Relaxed structures: Co2PdNi2

Biaxial strain was applied to Co2PdNi2 in the (0001) plane. Positive strain is tensile. Indices refer to the conventional cell of the ordered crystal (R-3m). The atoms and the rest of the lattice relaxed, so that the only stress is the imposed one.

Co2PdNi2 (R-3m), -1% biaxial strain in the (0001) plane, spin-polarized, relaxed in PBEsol (VASP):
{"group": "R-3m", "cell": {"a": 2.512, "c": 30.862}, "sites": [["Co", "6c", 0, 0, 0.0955], ["Ni", "6c", 0, 0, 0.3008], ["Pd", "3b", 0, 0, 0.5]]}

Co2PdNi2 (R-3m), +1% biaxial strain in the (0001) plane, spin-polarized, relaxed in PBEsol (VASP):
{"group": "R-3m", "cell": {"a": 2.563, "c": 30.472}, "sites": [["Co", "6c", 0, 0, 0.0956], ["Ni", "6c", 0, 0, 0.3007], ["Pd", "3b", 0, 0, 0.5]]}

Co2PdNi2 (R-3m), +2% biaxial strain in the (0001) plane, spin-polarized, relaxed in PBEsol (VASP):
{"group": "R-3m", "cell": {"a": 2.588, "c": 30.281}, "sites": [["Co", "6c", 0, 0, 0.0956], ["Ni", "6c", 0, 0, 0.3007], ["Pd", "3b", 0, 0, 0.5]]}

Co2PdNi2 (R-3m), +2% biaxial strain in the (0001) plane, other dimensions held, spin-polarized, relaxed in PBEsol (VASP):
{"group": "R-3m", "cell": {"a": 2.588, "c": 30.669}, "sites": [["Co", "6c", 0, 0, 0.0956], ["Ni", "6c", 0, 0, 0.3007], ["Pd", "3b", 0, 0, 0.5]]}
